Relaxed structures: In2AlGaAsSb3

Shear strain was applied to In2AlGaAsSb3 between [001] and [010]. The strain is the decrease of the right angle between them, in hundredths of a radian. Indices refer to the conventional cell of the ordered crystal (Amm2). Only the atoms relaxed in the strained cells.

In2AlGaAsSb3 (Amm2), +1.8% shear strain between [001] and [010], relaxed in PBEsol (VASP):
{"group": "Pm", "cell": {"a": 7.57, "b": 4.388, "c": 7.7, "beta": 109.37}, "sites": [["Al", "1a", 0.0005, 0, 0.9999], ["As", "1b", 0.3841, 0.5, 0.6158], ["Ga", "1a", 0.4922, 0, 0.5075], ["In", "1b", 0.013, 0.5, 0.5037], ["In", "1b", 0.4924, 0.5, 0.9825], ["Sb", "1a", 0.3696, 0, 0.1368], ["Sb", "1a", 0.8663, 0, 0.6347], ["Sb", "1b", 0.882, 0.5, 0.119]]}

In2AlGaAsSb3 (Amm2), +3.6% shear strain between [001] and [010], relaxed in PBEsol (VASP):
{"group": "Pm", "cell": {"a": 7.505, "b": 4.388, "c": 7.764, "beta": 109.38}, "sites": [["Al", "1a", 0.0007, 0, 0.9998], ["As", "1b", 0.3841, 0.5, 0.616], ["Ga", "1a", 0.4922, 0, 0.5079], ["In", "1b", 0.0107, 0.5, 0.5014], ["In", "1b", 0.4901, 0.5, 0.9806], ["Sb", "1a", 0.3718, 0, 0.1387], ["Sb", "1a", 0.8682, 0, 0.6365], ["Sb", "1b", 0.8822, 0.5, 0.119]]}

In2AlGaAsSb3 (Amm2), +5.4% shear strain between [001] and [010], relaxed in PBEsol (VASP):
{"group": "Pm", "cell": {"a": 7.441, "b": 4.388, "c": 7.829, "beta": 109.4}, "sites": [["Al", "1a", 0.0003, 0, 0.9996], ["As", "1b", 0.3845, 0.5, 0.6163], ["Ga", "1a", 0.4917, 0, 0.5078], ["In", "1b", 0.0084, 0.5, 0.4998], ["In", "1b", 0.4879, 0.5, 0.9789], ["Sb", "1a", 0.3742, 0, 0.14], ["Sb", "1a", 0.8698, 0, 0.6379], ["Sb", "1b", 0.8831, 0.5, 0.1196]]}
